Relaxed structures: Nb2InO6

Hydrostatic pressure was applied to Nb2InO6. The atoms and the lattice relaxed at each pressure.

Nb2InO6 (C2/m), unstable to distortion according to a learned potential, relaxed in PBEsol (Quantum ESPRESSO):
{"group": "C2/m", "cell": {"a": 9.989, "b": 3.803, "c": 7.115, "beta": 116.59}, "sites": [["In", "2a", 0, 0, 0], ["Nb", "4i", 0.1784, 0, 0.6257], ["O", "4i", 0.0174, 0, 0.6914], ["O", "4i", 0.1564, 0.5, 0.1135], ["O", "4i", 0.2035, 0.5, 0.5722]]}

Nb2InO6 (C2/m), at 4 GPa, relaxed in r2SCAN (VASP):
{"group": "C2/m", "cell": {"a": 9.943, "b": 3.771, "c": 6.911, "beta": 116.6}, "sites": [["In", "2a", 0, 0, 0], ["Nb", "4i", 0.179, 0, 0.6303], ["O", "4i", 0.0158, 0, 0.6968], ["O", "4i", 0.152, 0.5, 0.0998], ["O", "4i", 0.2064, 0.5, 0.578]]}

Nb2InO6 (C2/m), at 4 GPa, relaxed in PBEsol (Quantum ESPRESSO):
{"group": "C2/m", "cell": {"a": 9.892, "b": 3.769, "c": 6.919, "beta": 116.75}, "sites": [["In", "2a", 0, 0, 0], ["Nb", "4i", 0.1788, 0, 0.6287], ["O", "4i", 0.0152, 0, 0.6953], ["O", "4i", 0.1532, 0.5, 0.1006], ["O", "4i", 0.2056, 0.5, 0.5764]]}

Nb2InO6 (C2/m), at 8 GPa, relaxed in r2SCAN (VASP):
{"group": "C2/m", "cell": {"a": 9.873, "b": 3.739, "c": 6.797, "beta": 116.61}, "sites": [["In", "2a", 0, 0, 0], ["Nb", "4i", 0.1792, 0, 0.6332], ["O", "4i", 0.0133, 0, 0.6974], ["O", "4i", 0.1508, 0.5, 0.0909], ["O", "4i", 0.2071, 0.5, 0.5793]]}

Nb2InO6 (C2/m), at 8 GPa, relaxed in PBEsol (Quantum ESPRESSO):
{"group": "C2/m", "cell": {"a": 9.815, "b": 3.738, "c": 6.796, "beta": 116.81}, "sites": [["In", "2a", 0, 0, 0], ["Nb", "4i", 0.1791, 0, 0.6318], ["O", "4i", 0.0129, 0, 0.6966], ["O", "4i", 0.1518, 0.5, 0.0908], ["O", "4i", 0.2063, 0.5, 0.5779]]}

Nb2InO6 (C2/m), at 16 GPa, relaxed in r2SCAN (VASP):
{"group": "C2/m", "cell": {"a": 9.787, "b": 3.665, "c": 6.6, "beta": 116.42}, "sites": [["In", "2a", 0, 0, 0], ["Nb", "4i", 0.1802, 0, 0.6429], ["O", "4i", 0.0058, 0, 0.6936], ["O", "4i", 0.1495, 0.5, 0.0723], ["O", "4i", 0.2068, 0.5, 0.5769]]}

Nb2InO6 (C2/m), at 16 GPa, relaxed in PBEsol (Quantum ESPRESSO):
{"group": "C2/m", "cell": {"a": 9.711, "b": 3.664, "c": 6.597, "beta": 116.71}, "sites": [["In", "2a", 0, 0, 0], ["Nb", "4i", 0.1803, 0, 0.6415], ["O", "4i", 0.0061, 0, 0.6941], ["O", "4i", 0.1504, 0.5, 0.0709], ["O", "4i", 0.2059, 0.5, 0.5756]]}
